Monoclinic ZrPt4S5Se5 from first principles

The starting structure is that of PtSe2 (P-3m1), with 1/5 of the Pt replaced by Zr and 1/2 of the Se replaced by S in one ordered arrangement.

How was it computed?
We optimised the atoms and lattice with plane-wave r2SCAN+D3(BJ) in our DFT code, keeping the symmetry. For comparison we relaxed it with rVV10 (our DFT code) and the machine-learned potential PET-OMat-S+D3(BJ).

Computing times, on virtual CPUs of a shared AMD EPYC server
Method | k-points | One run
r2SCAN+D3(BJ) (our DFT code) | 7×5×7 | 3.4 min on 2 CPUs
r2SCAN+D3(BJ) (VASP) | 7×5×7 | not given
rVV10 (our DFT code) | 7×5×7 | 2.2 min on 2 CPUs
rMS-RPBEl (VASP) | 7×5×7 | not given
revTPSS (VASP) | 7×5×7 | not given
HSE06+D3(BJ) (our DFT code) | 4×3×4 | 82 s on 4 CPUs
PET-OMat-S+D3(BJ) | n/a | under 1 s on 1 CPU
One run is the wall time to compute the 15-atom cell from scratch, at fixed geometry with those k-points, plus any analysis of its bands, orbitals and charges, which differs between methods. Semilocal runs correct the energies, forces and stresses of HSE06+D3(BJ) (our DFT code) for a coarse k-mesh, and a single run's time leaves them out.

The formation energy's elemental references include the S8 molecule.

Where are the atoms?
The crystal is monoclinic (Cm). Its primitive cell in POSCAR format:
ZrPt4S5Se5
1.0
0 3.6469 0
0.0593 0 5.6302
15.4137 -1.8234 0.1763
S Se Zr Pt
5 5 1 4
Direct
0.4644 0.2739 0.9288
0.9304 0.7408 0.8609
0.2671 0.198 0.5342
0.1325 0.795 0.265
0.5348 0.763 0.0696
0.868 0.2255 0.736
0.3373 0.7537 0.6746
0.7326 0.7466 0.4652
0.666 0.2435 0.3319
0.0686 0.271 0.1371
0.9952 0.0033 0.9904
0.4043 0.9936 0.8085
0.8007 0.9829 0.6014
0.1994 0.9981 0.3987
0.5988 0.0111 0.1976

What does the calculation predict?
Property | r2SCAN+D3(BJ) | rVV10 | PET-OMat-S+D3(BJ)
Formation energy (eV/atom) | −0.712 | −0.615 | −0.622
Bulk modulus (GPa) | n/a | 44 | 52
Shear modulus (GPa) | n/a | 24 | 30

The tight-binding model GFN1-xTB has no result, as it relaxes the crystal to another structure.

What is known of its stability?
At 0 K, rVV10 finds no imaginary vibration at the zone centre.